Crystal record: WVN2 (C2/c)

WVN2 was derived from WMoN2 (Cc; itself made from MoN by substitution) by replacing Mo by V.

VASP relaxed the cell in PBEsol, with PBE PAW potentials (N, V_sv, W_sv), a 520 eV cutoff, Gaussian smearing of 0.1 eV. A copy was also relaxed with the machine-learned potential PET-OMat-S.

Computing times, on virtual CPUs of a shared server
Method | k-points | One run
PBEsol (VASP) | 6×6×5 | 3.4 min on 4 CPUs
r2SCAN (VASP) | 6×6×5 | 2.3 min on 16 CPUs
PET-OMat-S | n/a | under 1 s on 1 CPU
One run is the wall time to compute the 16-atom cell from scratch, at fixed geometry with those k-points, plus any analysis of its bands, orbitals and charges, which differs between methods.

The density of states is a broadened average over interpolated bands, and can be 20% or more from the value at the Fermi level itself.

The crystal is monoclinic (C2/c). Its primitive cell in POSCAR format:
WVN2
1.0
-2.7871 -4.8128 0.0001
5.5616 -0.0006 0.0001
0.0042 -0.0073 5.5238
N V W
8 4 4
Direct
0.672 0.8386 0.2628
0.835 0.165 0.7591
0.8386 0.672 0.7628
0.1614 0.328 0.2555
0.165 0.835 0.2591
0.328 0.1614 0.7555
0.3315 0.6685 0.7591
0.6685 0.3315 0.2591
0.5 0 0.5091
0 0.5 0.0091
0 0 0.5091
0 0 0.0091
0 0.5 0.5091
0.5 0.5 0.0091
0.5 0 0.0091
0.5 0.5 0.5091

At 0 K, PET-OMat-S finds it unstable, with imaginary vibration at the zone centre (down to 68i cm⁻¹).

Property | PBEsol | PET-OMat-S
Formation energy (eV/atom) | −0.869 | −0.705
Volume per atom (Å³) | 9.24 | 9.53
Bulk modulus (GPa) | n/a | 346
Density of states within 0.4 eV of E_F (states/eV per atom) | 0.46 | n/a

It has no band gap in PBEsol, and the states at the Fermi level are mainly V d and W d.